Relaxed structures: LiAgTa2O6

In LiAgTa2O6, one Ag atom in 4 was replaced by Cu or Cd. All runs used one cell of 40 atoms, in which the atoms and the lattice relaxed.

Cu substituting for Ag in LiAgTa2O6 (R3), 1 in 4, relaxed in PBEsol (VASP):
{"group": "R3", "cell": {"a": 10.592, "c": 13.871}, "sites": [["Ag", "9b", 0.1655, 0.8318, 0.0824], ["Cu", "3a", 0, 0, 0.7438], ["Li", "3a", 0, 0, 0.2854], ["Li", "9b", 0.1644, 0.3337, 0.6199], ["O", "9b", 0, 0.198, 0.2421], ["O", "9b", 0.0001, 0.6892, 0.2431], ["O", "9b", 0.0037, 0.8087, 0.7397], ["O", "9b", 0.0052, 0.2911, 0.7389], ["O", "9b", 0.0235, 0.1637, 0.9104], ["O", "9b", 0.0443, 0.8805, 0.4035], ["O", "9b", 0.1666, 0.025, 0.5731], ["O", "9b", 0.1738, 0.1254, 0.0739], ["Ta", "3a", 0, 0, 0.5001], ["Ta", "3a", 0, 0, 0.9981], ["Ta", "9b", 0.0043, 0.5023, 0.5031], ["Ta", "9b", 0.1689, 0.3379, 0.3293]]}

Cd substituting for Ag in LiAgTa2O6 (R3), 1 in 4, relaxed in PBEsol (VASP):
{"group": "R3", "cell": {"a": 10.714, "c": 13.837}, "sites": [["Ag", "9b", 0.1667, 0.8327, 0.0815], ["Cd", "3a", 0, 0, 0.755], ["Li", "3a", 0, 0, 0.2881], ["Li", "9b", 0.0013, 0.5017, 0.282], ["O", "9b", 0.0009, 0.6982, 0.2435], ["O", "9b", 0.0033, 0.7965, 0.7402], ["O", "9b", 0.0038, 0.2902, 0.7407], ["O", "9b", 0.0313, 0.1639, 0.9054], ["O", "9b", 0.044, 0.8806, 0.4084], ["O", "9b", 0.1368, 0.4693, 0.9107], ["O", "9b", 0.1641, 0.0286, 0.5807], ["O", "9b", 0.1712, 0.1241, 0.0714], ["Ta", "3a", 0, 0, 0.5008], ["Ta", "3a", 0, 0, 0.9921], ["Ta", "9b", 0.0021, 0.5002, 0.9939], ["Ta", "9b", 0.1681, 0.8311, 0.8314]]}
